Relaxed structures: MnFeNi6

Biaxial strain was applied to MnFeNi6 in the (001) plane. Positive strain is tensile. The atoms and the rest of the lattice relaxed, so that the only stress is the imposed one.

MnFeNi6 (P4/mmm), -0.75% biaxial strain in the (001) plane, spin-polarized, relaxed in PBE (VASP):
{"group": "P4/mmm", "cell": {"a": 3.532, "c": 7.167}, "sites": [["Fe", "1a", 0, 0, 0], ["Mn", "1b", 0, 0, 0.5], ["Ni", "1c", 0.5, 0.5, 0], ["Ni", "1d", 0.5, 0.5, 0.5], ["Ni", "4i", 0, 0.5, 0.2458]]}

MnFeNi6 (P4/mmm), +0.75% biaxial strain in the (001) plane, spin-polarized, relaxed in PBE (VASP):
{"group": "P4/mmm", "cell": {"a": 3.586, "c": 7.048}, "sites": [["Fe", "1a", 0, 0, 0], ["Mn", "1b", 0, 0, 0.5], ["Ni", "1c", 0.5, 0.5, 0], ["Ni", "1d", 0.5, 0.5, 0.5], ["Ni", "4i", 0, 0.5, 0.2456]]}

MnFeNi6 (P4/mmm), +1.5% biaxial strain in the (001) plane, spin-polarized, relaxed in PBE (VASP):
{"group": "P4/mmm", "cell": {"a": 3.612, "c": 6.988}, "sites": [["Fe", "1a", 0, 0, 0], ["Mn", "1b", 0, 0, 0.5], ["Ni", "1c", 0.5, 0.5, 0], ["Ni", "1d", 0.5, 0.5, 0.5], ["Ni", "4i", 0, 0.5, 0.2455]]}

MnFeNi6 (P4/mmm), +1.5% biaxial strain in the (001) plane, other dimensions held, spin-polarized, relaxed in PBE (VASP):
{"group": "P4/mmm", "cell": {"a": 3.612, "c": 7.108}, "sites": [["Fe", "1a", 0, 0, 0], ["Mn", "1b", 0, 0, 0.5], ["Ni", "1c", 0.5, 0.5, 0], ["Ni", "1d", 0.5, 0.5, 0.5], ["Ni", "4i", 0, 0.5, 0.2453]]}
